Relaxed structures: Pd15AuNi8Zn8

A second Au atom was put on Pd sites at different distances from the first, in Au-doped Pd2NiZn. All runs used one cell of 32 atoms, in which the atoms and the lattice relaxed.

Pd15AuNi8Zn8 (F-43m), spin-polarized, relaxed in PBEsol:
{"group": "F-43m", "cell": {"a": 11.906}, "sites": [["Au", "4a", 0, 0, 0], ["Ni", "16e", 0.125, 0.125, 0.625], ["Ni", "16e", 0.1257, 0.1257, 0.1257], ["Pd", "4b", 0, 0, 0.5], ["Pd", "4c", 0.25, 0.25, 0.25], ["Pd", "4d", 0.25, 0.25, 0.75], ["Pd", "24f", 0, 0, 0.2502], ["Pd", "24g", 0.0003, 0.25, 0.25], ["Zn", "16e", 0.125, 0.125, 0.375], ["Zn", "16e", 0.1267, 0.1267, 0.8733]]}

Pd15AuNi8Zn8 (F-43m), spin-polarized, relaxed in r2SCAN (doubtful):
{"group": "F-43m", "cell": {"a": 11.997}, "sites": [["Au", "4a", 0, 0, 0], ["Ni", "16e", 0.125, 0.125, 0.625], ["Ni", "16e", 0.1258, 0.1258, 0.1258], ["Pd", "4b", 0, 0, 0.5], ["Pd", "4c", 0.25, 0.25, 0.25], ["Pd", "4d", 0.25, 0.25, 0.75], ["Pd", "24f", 0, 0, 0.2502], ["Pd", "24g", 0.0002, 0.25, 0.25], ["Zn", "16e", 0.1254, 0.1254, 0.3746], ["Zn", "16e", 0.1265, 0.1265, 0.8735]]}

Pd7AuNi4Zn4 (Immm), close pair, spin-polarized, relaxed in PBEsol:
{"group": "Immm", "cell": {"a": 7.968, "b": 7.971, "c": 13.364}, "sites": [["Au", "4i", 0, 0, 0.3602], ["Ni", "4e", 0.2331, 0, 0], ["Ni", "4f", 0.2345, 0, 0.5], ["Ni", "8l", 0, 0.2687, 0.2493], ["Pd", "4i", 0, 0, 0.1386], ["Pd", "4j", 0, 0.5, 0.1103], ["Pd", "4j", 0, 0.5, 0.3889], ["Pd", "16o", 0.2492, 0.2494, 0.1249], ["Zn", "4g", 0, 0.2317, 0], ["Zn", "4h", 0, 0.2373, 0.5], ["Zn", "8m", 0.2276, 0.5, 0.251]]}

Pd7AuNi4Zn4 (Immm), close pair, spin-polarized, relaxed in r2SCAN (doubtful):
{"group": "Immm", "cell": {"a": 7.997, "b": 8.013, "c": 13.595}, "sites": [["Au", "4i", 0, 0, 0.13], ["Ni", "4e", 0.2467, 0, 0], ["Ni", "4f", 0.2422, 0, 0.5], ["Ni", "8l", 0, 0.2581, 0.2507], ["Pd", "4i", 0, 0, 0.3684], ["Pd", "4j", 0, 0.5, 0.121], ["Pd", "4j", 0, 0.5, 0.3817], ["Pd", "16o", 0.2493, 0.249, 0.3752], ["Zn", "4g", 0, 0.2511, 0], ["Zn", "4h", 0, 0.2422, 0.5], ["Zn", "8m", 0.2387, 0.5, 0.25]]}

Pd7AuNi4Zn4 (Amm2), middle pair, spin-polarized, relaxed in PBEsol:
{"group": "Amm2", "cell": {"a": 4.216, "b": 8.434, "c": 11.924}, "sites": [["Au", "2b", 0.5, 0, 0.1248], ["Ni", "2a", 0, 0, 0.4999], ["Ni", "2a", 0, 0, 0.9986], ["Ni", "4e", 0.5, 0.2487, 0.7507], ["Pd", "2b", 0.5, 0, 0.3752], ["Pd", "2b", 0.5, 0, 0.6253], ["Pd", "2b", 0.5, 0, 0.8748], ["Pd", "4d", 0, 0.2493, 0.875], ["Pd", "4d", 0, 0.2495, 0.625], ["Zn", "2a", 0, 0, 0.2538], ["Zn", "2a", 0, 0, 0.7499], ["Zn", "4e", 0.5, 0.2464, 0.4983]]}

Pd7AuNi4Zn4 (Fd-3m), far pair, spin-polarized, relaxed in PBEsol:
{"group": "Fd-3m", "origin": 2, "cell": {"a": 11.927}, "sites": [["Au", "8a", 0.125, 0.125, 0.125], ["Ni", "16c", 0, 0, 0], ["Ni", "16d", 0, 0, 0.5], ["Pd", "8b", 0.125, 0.125, 0.625], ["Pd", "48f", 0.1248, 0.375, 0.375], ["Zn", "32e", 0.0018, 0.0018, 0.7482]]}

Pd7AuNi4Zn4 (Fd-3m), far pair, spin-polarized, relaxed in r2SCAN (doubtful):
{"group": "Fd-3m", "origin": 2, "cell": {"a": 12.015}, "sites": [["Au", "8a", 0.125, 0.125, 0.125], ["Ni", "16c", 0, 0, 0], ["Ni", "16d", 0, 0, 0.5], ["Pd", "8b", 0.125, 0.125, 0.625], ["Pd", "48f", 0.125, 0.375, 0.375], ["Zn", "32e", 0.0014, 0.0014, 0.7486]]}

Pd2NiZn (Fm-3m), spin-polarized, relaxed in PBEsol:
{"group": "Fm-3m", "cell": {"a": 5.944}, "sites": [["Ni", "4a", 0, 0, 0], ["Pd", "8c", 0.25, 0.25, 0.25], ["Zn", "4b", 0, 0, 0.5]]}
